Crystal record: Cd3HgTl4Cl4 (I-42m)

This crystal was built from HgTlCl (P21/m) by replacing 75% of the Hg by Cd in an ordered pattern.

The geometry is from r2SCAN (500 eV cutoff) under symmetry constraints. Values from the hybrid HSE06, PBEsol and the machine-learned potential PET-OMat-S follow a separate relaxation.

Computing times, on virtual CPUs of a shared Intel Xeon server
Method | k-points | One run
r2SCAN | 5×5×5 | 3.2 min on 1 CPU
PBEsol | 5×5×5 | 2.2 min on 1 CPU
r2SCAN+SOC | 5×5×5 | 4.1 min on 4 CPUs
HSE06 | 5×5×5 | 2.8 min on 8 CPUs
HSE12 | 5×5×5 | 3.1 min on 8 CPUs
PET-OMat-S | n/a | under 1 s on 1 CPU
One run is the wall time to compute the 12-atom cell from scratch, at fixed geometry with those k-points, plus any analysis of its bands, orbitals and charges, which differs between methods.

HSE06 tends to make a metal's bands too wide and its moments too large, so a GGA is often nearer to measurement. The density of states is a broadened average over interpolated bands, and can be 20% or more from the value at the Fermi level itself.

The crystal is tetragonal (I-42m). Its primitive cell in POSCAR format:
Cd3HgTl4Cl4
1.0
-4.3598 4.3599 -0.0279
4.3598 4.3599 0.0279
4.4198 0 -9.349
Cl Cd Hg Tl
4 3 1 4
Direct
0.6869 0.5692 0.3677
0.1808 0.0631 0.3677
0.8131 0.9369 0.6323
0.3192 0.4308 0.6323
0.75 0.5 0
0.25 0 0
0.75 0 0
0.25 0.5 0
0.8463 0.4083 0.688
0.3417 0.9037 0.688
0.6537 0.0963 0.312
0.1583 0.5917 0.312

Property | r2SCAN | HSE06 | PBEsol | PET-OMat-S
Formation energy (eV/atom) | −0.673 | −0.596 | −0.531 | −0.682
Volume per atom (Å³) | 29.71 | 31.53 | 27.85 | 31.99
Density of states within 0.4 eV of E_F (states/eV per atom) | 0.10 | 0.09 | 0.10 | n/a

It has no band gap in r2SCAN. It has none in HSE06 or HSE12 either.

At 0 K, r2SCAN finds no imaginary vibration at the zone centre, though PET-OMat-S finds a vibration that is very soft or unstable.